Relaxed structures: RuNi2Si6

Films of RuNi2Si6 with (100) faces were cut to different thicknesses. Each has the bulk's composition, and bare surfaces. Indices refer to the conventional cell of the ordered crystal (I4/mmm). On the cubic axes of the simpler crystal in which Ni and Ru aren't told apart, (100) is of the type {110}. The in-plane lattice was held at the bulk's, and all atoms relaxed.

RuNi2Si6 (I4/mmm), relaxed in PBE (VASP):
{"group": "I4/mmm", "cell": {"a": 3.892, "c": 16.595}, "sites": [["Ni", "4e", 0, 0, 0.1726], ["Ru", "2b", 0, 0, 0.5], ["Si", "4d", 0, 0.5, 0.25], ["Si", "8g", 0, 0.5, 0.0883]]}

The (100) surface of RuNi2Si6 (I4/mmm), 3.9 Å film, relaxed in PBE (VASP):
18
Lattice="16.5954 0 0 0 3.8925 0 0 0 14.9462" pbc="T T F"
Si 6.546 0 6.199
Si 10.049 0 6.199
Ni 5.235 1.946 6.179
Ni 11.36 1.946 6.179
Si 3.908 0 6.617
Si 12.688 0 6.617
Si 1.441 0 7.058
Si 15.155 0 7.058
Ru 0 1.946 7.172
Ru 8.298 0 7.774
Si 6.857 1.946 7.888
Si 9.738 1.946 7.888
Si 4.39 1.946 8.329
Si 12.205 1.946 8.329
Si 1.752 1.946 8.747
Si 14.844 1.946 8.747
Ni 3.063 0 8.768
Ni 13.533 0 8.768

The (100) surface of RuNi2Si6 (I4/mmm), 5.8 Å film, relaxed in PBE (VASP):
27
Lattice="16.5954 0 0 0 3.8925 0 0 0 16.8924" pbc="T T F"
Ru 0 1.946 6.428
Si 1.446 0 6.543
Si 4.077 0 6.508
Si 12.518 0 6.508
Si 15.149 0 6.543
Si 6.62 0 6.626
Si 9.976 0 6.626
Ni 5.386 1.946 6.602
Ni 11.21 1.946 6.602
Ni 2.733 0 8.446
Ru 8.298 0 8.446
Ni 13.863 0 8.446
Si 1.315 1.946 8.446
Si 4.033 1.946 8.446
Si 6.808 1.946 8.446
Si 9.788 1.946 8.446
Si 12.563 1.946 8.446
Si 15.28 1.946 8.446
Si 1.446 0 10.35
Si 6.62 0 10.267
Si 9.976 0 10.267
Si 15.149 0 10.35
Ni 5.386 1.946 10.29
Ni 11.21 1.946 10.29
Si 4.077 0 10.385
Si 12.518 0 10.385
Ru 0 1.946 10.465

The (100) surface of RuNi2Si6 (I4/mmm), 7.8 Å film, relaxed in PBE (VASP):
36
Lattice="16.5954 0 0 0 3.8925 0 0 0 18.8387" pbc="T T F"
Si 6.445 0 6.429
Si 10.151 0 6.429
Ni 5.178 1.946 6.522
Ni 11.417 1.946 6.522
Si 3.866 0 6.583
Si 12.729 0 6.583
Si 1.438 0 6.705
Si 15.157 0 6.705
Ru 0 1.946 6.693
Ru 8.298 0 7.999
Si 6.831 1.946 8.182
Si 9.764 1.946 8.182
Si 3.984 1.946 8.455
Si 12.612 1.946 8.455
Ni 2.708 0 8.726
Ni 13.888 0 8.726
Si 1.327 1.946 8.66
Si 15.269 1.946 8.66
Ni 5.59 1.946 10.113
Ni 11.005 1.946 10.113
Si 6.971 0 10.178
Si 9.624 0 10.178
Si 4.314 0 10.384
Si 12.282 0 10.384
Si 1.467 0 10.657
Si 15.129 0 10.657
Ru 0 1.946 10.84
Ru 8.298 0 12.146
Si 6.86 1.946 12.133
Si 9.736 1.946 12.133
Ni 3.12 0 12.316
Ni 13.476 0 12.316
Si 4.431 1.946 12.255
Si 12.164 1.946 12.255
Si 1.853 1.946 12.41
Si 14.743 1.946 12.41
